Relaxed structures: MgZnGaAl2

In MgZnGaAl2, one Al atom in 10 was replaced by In or Hg. All runs used one cell of 25 atoms, in which the atoms and the lattice relaxed.

MgZnGaAl2 (I4mm), relaxed in N12 (VASP):
{"group": "I4mm", "cell": {"a": 3.936, "c": 11.344}, "sites": [["Al", "4b", 0, 0.5, 0.2407], ["Ga", "2a", 0, 0, 0.3881], ["Mg", "2a", 0, 0, 0.9945], ["Zn", "2a", 0, 0, 0.5975]]}

MgZnGaAl2 (I4mm), relaxed in HSE12s (our DFT code):
{"group": "I4mm", "cell": {"a": 4.013, "c": 11.484}, "sites": [["Al", "4b", 0, 0.5, 0.2411], ["Ga", "2a", 0, 0, 0.3863], ["Mg", "2a", 0, 0, 0.9963], ["Zn", "2a", 0, 0, 0.5966]]}

In substituting for Al in MgZnGaAl2 (I4mm), 1 in 10, relaxed in r2SCAN (our DFT code):
25
Lattice="-6.0333 2.0074 -5.6788 2.0121 6.0254 -5.6788 6.0333 -2.0074 -5.6788" pbc="T T T"
Al 0.035 6.06 -14.069
Al 2.02 4.008 -14.038
Zn 2.015 1.993 -12.464
Zn -2.017 6.148 -12.437
Mg 3.997 4.01 -11.382
Mg 0.014 4.045 -11.317
Ga -1.995 2.017 -10.059
Ga 1.886 1.995 -10.086
Ga 6.16 2.023 -10.086
Ga -2.027 6.016 -10.059
Al 1.978 -0.035 -8.39
Al -0.008 2.017 -8.359
In 4.023 2.009 -8.39
Al -2.011 4.016 -8.391
Al 1.977 4.046 -8.406
Al -0.007 6.019 -8.435
Zn 4.029 -0.123 -6.758
Zn 0 0 -6.775
Zn -0.003 4.032 -6.785
Mg -1.985 2.016 -5.704
Mg 1.998 1.98 -5.639
Ga 0 0 -4.394
Al 2.019 0.007 -2.756
Al 0.035 1.979 -2.727
Mg 0 0 -0.019

In substituting for Al in MgZnGaAl2 (I4mm), 1 in 10, relaxed in PBEsol (our DFT code):
25
Lattice="-6.0127 2.002 -5.6916 2.0044 6.0062 -5.6916 6.0127 -2.002 -5.6916" pbc="T T T"
Al 2.011 3.993 -14.057
Al 0.033 6.04 -14.102
Zn -2.009 6.132 -12.47
Mg 0.003 4.036 -11.351
Mg 3.985 3.991 -11.374
Ga -1.976 2.014 -10.095
Ga 1.871 1.99 -10.118
Ga 6.146 2.014 -10.118
Ga -2.032 5.995 -10.095
Al -0.011 6.001 -8.463
Al 1.971 -0.034 -8.411
Al -0.006 2.013 -8.366
In 4.009 2.002 -8.415
Al -2.004 4.004 -8.409
Al 1.971 4.033 -8.422
Zn 4.013 -0.126 -6.778
Zn 0 0 -6.79
Zn -4.001 3.979 -6.801
Zn -0.007 4.03 -6.801
Mg -1.98 2.016 -5.683
Mg 2.001 1.97 -5.66
Ga 0 0 -4.415
Al 2.015 0.006 -2.771
Al 0.033 1.973 -2.73
Mg 0 0 -0.01

In substituting for Al in MgZnGaAl2 (I4mm), 1 in 10, relaxed in N12 (VASP):
25
Lattice="-5.9479 1.9813 -5.6999 1.9834 5.9464 -5.6999 5.9479 -1.9813 -5.6999" pbc="T T T"
Al 0.047 5.991 -14.152
Al 1.985 3.938 -14.062
Zn -1.976 6.116 -12.503
Mg 0 0 -11.346
Mg 3.926 3.945 -11.317
Mg 0.003 4.004 -11.346
Ga -1.913 2.006 -10.134
Ga 1.845 1.977 -10.131
Ga 6.086 1.988 -10.131
Ga -2.051 5.921 -10.134
Al 1.936 -0.045 -8.452
Al -0.024 5.938 -8.535
Al -0.002 2.009 -8.363
In 3.966 1.983 -8.405
Al -1.982 3.964 -8.439
Al 1.944 4.007 -8.444
Zn 3.96 -0.17 -6.803
Zn 0 0 -6.806
Zn -3.949 3.897 -6.805
Zn -0.016 4.031 -6.805
Mg 1.981 1.942 -5.646
Mg -1.943 2.002 -5.617
Ga 0 0 -4.442
Al 2.008 0.008 -2.835
Al 0.04 1.94 -2.744

In substituting for Al in MgZnGaAl2 (I4mm), 1 in 10, relaxed in HSE06 (our DFT code):
25
Lattice="-6.0628 2.018 -5.7526 2.0212 6.0548 -5.7526 6.0628 -2.018 -5.7526" pbc="T T T"
Al 0.035 6.09 -14.268
Al 2.03 4.026 -14.232
Zn 2.025 1.996 -12.623
Zn -2.028 6.184 -12.599
Mg 0 0 -11.484
Mg 4.011 4.024 -11.482
Mg 0.002 4.065 -11.456
Ga -2 2.028 -10.194
Ga 1.897 2.005 -10.216
Ga 6.187 2.031 -10.216
Ga -2.042 6.045 -10.194
Al -0.008 6.05 -8.565
Al 1.986 -0.035 -8.516
Al -0.009 2.029 -8.479
In 4.042 2.018 -8.506
Al -2.021 4.036 -8.516
Al 1.984 4.066 -8.531
Zn 0 0 -6.861
Zn -0.004 4.059 -6.87
Zn 4.05 -0.129 -6.846
Mg -1.99 2.031 -5.73
Mg 2.019 1.99 -5.704
Ga 0 0 -4.455
Al 2.029 0.004 -2.812
Al 0.037 1.989 -2.778

In substituting for Al in MgZnGaAl2 (I4mm), 1 in 10, relaxed in HSE12s (our DFT code):
25
Lattice="-6.0682 2.0197 -5.7716 2.0237 6.0618 -5.7716 6.0682 -2.0197 -5.7716" pbc="T T T"
Al 2.032 4.03 -14.283
Al 0.037 6.098 -14.321
Zn 2.027 1.996 -12.663
Zn -2.03 6.191 -12.64
Mg 0 0 -11.509
Mg 4.013 4.029 -11.512
Mg 0.001 4.068 -11.486
Ga -2 2.029 -10.228
Ga 1.902 2.008 -10.249
Ga 6.19 2.034 -10.249
Ga -2.044 6.052 -10.228
Al -2.022 4.041 -8.55
Al 1.985 4.072 -8.565
Al -0.008 6.058 -8.6
Al 1.986 -0.036 -8.55
Al -0.008 2.032 -8.512
In 4.046 2.021 -8.533
Zn 4.053 -0.129 -6.868
Zn 0 0 -6.882
Zn -0.004 4.066 -6.891
Mg -1.989 2.033 -5.74
Mg 2.022 1.994 -5.714
Ga 0 0 -4.471
Al 2.032 0.004 -2.828
Al 0.039 1.99 -2.793

Hg substituting for Al in MgZnGaAl2 (I4mm), 1 in 10, relaxed in r2SCAN (our DFT code):
25
Lattice="-5.9978 2.0053 -5.6947 1.9937 5.9992 -5.6947 5.9978 -2.0053 -5.6947" pbc="T T T"
Al 2.008 4.001 -14.094
Al -0.009 6.006 -14.108
Zn 1.981 2.004 -12.506
Zn -2.009 6.139 -12.452
Mg -0.011 4.024 -11.406
Mg 3.967 3.972 -11.384
Ga -2.003 1.999 -10.076
Ga 1.882 1.99 -10.124
Ga 6.109 2.004 -10.124
Ga -2.001 6.006 -10.076
Al 2.002 -0.007 -8.414
Al -0.014 1.998 -8.399
Hg 3.996 1.997 -8.379
Al -2.002 4.002 -8.41
Al 1.995 3.998 -8.44
Al 0.002 5.982 -8.44
Zn 4.003 -0.139 -6.758
Zn 0 0 -6.8
Zn 0.013 3.995 -6.811
Mg -1.973 2.027 -5.689
Mg 2.005 1.975 -5.711
Ga 0 0 -4.407
Al 1.992 0.018 -2.746
Al -0.002 2.001 -2.745
Mg 0 0 -0.008

Hg substituting for Al in MgZnGaAl2 (I4mm), 1 in 10, relaxed in PBEsol (our DFT code):
25
Lattice="-5.98 1.9956 -5.7074 1.9914 5.9808 -5.7074 5.98 -1.9956 -5.7074" pbc="T T T"
Al 2.004 3.991 -14.121
Al -0.008 5.986 -14.137
Zn 1.977 1.997 -12.535
Zn -2.004 6.116 -12.485
Mg 0 0 -11.412
Mg -0.016 4.014 -11.413
Mg 3.962 3.96 -11.39
Ga 1.875 1.981 -10.157
Ga 6.097 2.005 -10.157
Ga -1.99 1.991 -10.11
Ga -1.999 5.985 -10.11
Al 1.993 3.982 -8.461
Al 0.004 5.961 -8.466
Al 2 -0.005 -8.429
Al -0.013 1.99 -8.414
Hg 3.986 1.993 -8.413
Al -1.994 3.988 -8.43
Zn 3.995 -0.135 -6.778
Zn 0 0 -6.814
Zn 0.014 3.984 -6.827
Mg -1.971 2.021 -5.682
Mg 2.007 1.967 -5.706
Ga 0 0 -4.428
Al 1.988 0.02 -2.758
Al -0.002 1.998 -2.753

Hg substituting for Al in MgZnGaAl2 (I4mm), 1 in 10, relaxed in N12 (VASP):
25
Lattice="-5.9283 1.9806 -5.7177 1.9696 5.9224 -5.7177 5.9283 -1.9806 -5.7177" pbc="T T T"
Al 0.002 5.943 -14.18
Al 1.981 3.94 -14.143
Zn -1.994 6.093 -12.523
Mg 0 0 -11.366
Mg 3.915 3.921 -11.354
Mg -0.015 3.979 -11.386
Ga -1.945 1.98 -10.151
Ga 1.85 1.959 -10.176
Ga 6.048 1.983 -10.176
Ga -2.014 5.923 -10.151
Al 1.967 -0.02 -8.462
Al -1.979 3.952 -8.464
Al 1.958 3.958 -8.495
Al -0.01 5.902 -8.532
Al -0.012 1.982 -8.425
Hg 3.949 1.971 -8.417
Zn 3.964 -0.17 -6.805
Zn 0 0 -6.832
Zn -3.965 3.926 -6.837
Zn 0.007 3.977 -6.837
Mg 1.984 1.943 -5.669
Mg -1.946 2.002 -5.636
Ga 0 0 -4.457
Al 1.98 0.02 -2.814
Al 0.011 1.964 -2.777

Hg substituting for Al in MgZnGaAl2 (I4mm), 1 in 10, relaxed in r2SCAN+SOC (our DFT code):
25
Lattice="-5.9924 2.005 -5.6928 1.9917 5.9977 -5.6928 5.9924 -2.005 -5.6928" pbc="T T T"
Al 2.005 4.001 -14.092
Al -0.012 6.002 -14.105
Zn 1.979 2.008 -12.501
Zn -2.008 6.133 -12.448
Mg -0.012 4.024 -11.405
Mg 3.964 3.973 -11.382
Ga -2.004 1.997 -10.072
Ga 1.886 1.99 -10.12
Ga 6.098 2.002 -10.12
Ga -1.997 6.005 -10.072
Al 2.004 -0.004 -8.412
Al -0.014 1.996 -8.399
Hg 3.992 1.996 -8.375
Al -2 4.001 -8.407
Al 1.996 3.994 -8.436
Al 0.002 5.979 -8.433
Zn 4 -0.136 -6.755
Zn 0 0 -6.799
Zn 0.013 3.99 -6.808
Mg -1.973 2.025 -5.689
Mg 2.004 1.974 -5.712
Ga 0 0 -4.404
Al 1.989 0.019 -2.74
Al -0.004 2.003 -2.744
Mg 0 0 -0.007

Hg substituting for Al in MgZnGaAl2 (I4mm), 1 in 10, relaxed in HSE06 (our DFT code):
25
Lattice="-6.0255 2.0113 -5.7707 2.0074 6.0308 -5.7707 6.0255 -2.0113 -5.7707" pbc="T T T"
Al 2.02 4.022 -14.296
Al -0.004 6.037 -14.313
Zn 1.989 2.013 -12.671
Zn -2.017 6.162 -12.623
Mg 0 0 -11.509
Mg -0.014 4.045 -11.532
Mg 3.99 3.991 -11.489
Ga 1.897 2 -10.261
Ga 6.136 2.019 -10.261
Ga -2.009 2.008 -10.216
Ga -2.009 6.034 -10.216
Al 2.004 4.019 -8.571
Al 0.005 6.014 -8.57
Al 2.011 -0.006 -8.542
Al -0.013 2.009 -8.525
Hg 4.016 2.01 -8.507
Al -2.009 4.021 -8.537
Zn 4.024 -0.131 -6.852
Zn 0 0 -6.889
Zn 0.018 4.017 -6.9
Mg 2.022 1.985 -5.762
Mg -1.983 2.04 -5.719
Ga 0 0 -4.471
Al 2.003 0.017 -2.799
Al 0.003 2.012 -2.8

Hg substituting for Al in MgZnGaAl2 (I4mm), 1 in 10, relaxed in HSE12s (our DFT code):
25
Lattice="-6.0405 2.0168 -5.7881 2.0058 6.0275 -5.7881 6.0405 -2.0168 -5.7881" pbc="T T T"
Al -0.007 6.037 -14.358
Al 2.02 4.018 -14.346
Zn 1.994 2.007 -12.706
Zn -2.03 6.161 -12.663
Mg -0.018 4.041 -11.557
Mg 0 0 -11.528
Mg 3.994 3.99 -11.516
Ga 1.905 1.999 -10.29
Ga 6.142 2.012 -10.29
Ga -2.013 2.009 -10.25
Ga -2.021 6.035 -10.25
Al 2.013 -0.01 -8.57
Al -0.014 2.01 -8.558
Al -2.017 4.022 -8.569
Al 2 4.019 -8.599
Al -0.002 6.013 -8.606
Hg 4.023 2.005 -8.534
Zn 4.036 -0.133 -6.875
Zn 0 0 -6.908
Zn 0.012 4.02 -6.918
Mg 2.024 1.986 -5.768
Mg -1.988 2.037 -5.728
Ga 0 0 -4.485
Al 2.008 0.014 -2.818
Al 0.006 2.009 -2.81
